Monoclinic Sn7CdO8 from first principles

This crystal was derived from Sn7GeO8 (Cm; itself made from SnO by substitution) by replacing Ge by Cd.

The geometry is from rev-vdW-DF2 (VASP, 520 eV cutoff) under symmetry constraints. Single-point runs followed with the hybrid HSE06@PBE (GPAW).

Computing times, on virtual CPUs of a shared server
Method | k-points | One run
rev-vdW-DF2 (VASP) | 8×8×1 | not given
HSE06@PBE (GPAW) | 4×4×1 | 5.1 min on 6 CPUs
One run is the wall time to compute the 16-atom cell from scratch, at fixed geometry with those k-points, plus any analysis of its bands, orbitals and charges, which differs between methods.

An atom moved by 1.7 Å as the cell relaxed, so its bonds may not be those that it was built with. The HSE06@PBE k-mesh misses a band edge, which was reached by a step of 0.11 eV along the rev-vdW-DF2 bands.

data_Sn7CdO8
_symmetry_space_group_name_H-M 'Cm'
_symmetry_Int_Tables_number 8
_cell_length_a 5.188
_cell_length_b 4.578
_cell_length_c 23.471
_cell_angle_alpha 90
_cell_angle_beta 94.39
_cell_angle_gamma 90
loop_
_atom_site_label
_atom_site_fract_x
_atom_site_fract_y
_atom_site_fract_z
O1 0.6242 0 0.0212
O2 0.735 0 0.2782
O3 0.2008 0 0.0863
O4 0.2038 0 0.3434
O5 0.8144 0 0.5349
O6 0.4669 0 0.759
O7 0.3924 0 0.6005
O8 0.9449 0 0.8377
Cd1 0.0279 0 0.7464
Sn1 0.2035 0 0.9925
Sn2 0.1346 0 0.2495
Sn3 0.6169 0 0.1118
Sn4 0.8054 0 0.3688
Sn5 0.3948 0 0.5063
Sn6 0.8053 0 0.6255
Sn7 0.546 0 0.8548

Property | Method and value
Band gap (eV) | rev-vdW-DF2 gives 0.13, HSE06@PBE gives 0.70
Formation energy (eV/atom) | rev-vdW-DF2 gives −1.283
Volume per atom (Å³) | rev-vdW-DF2 gives 17.37

Local-orbital LDA in the program SIESTA has no result, as its relaxation didn't settle in 14 steps.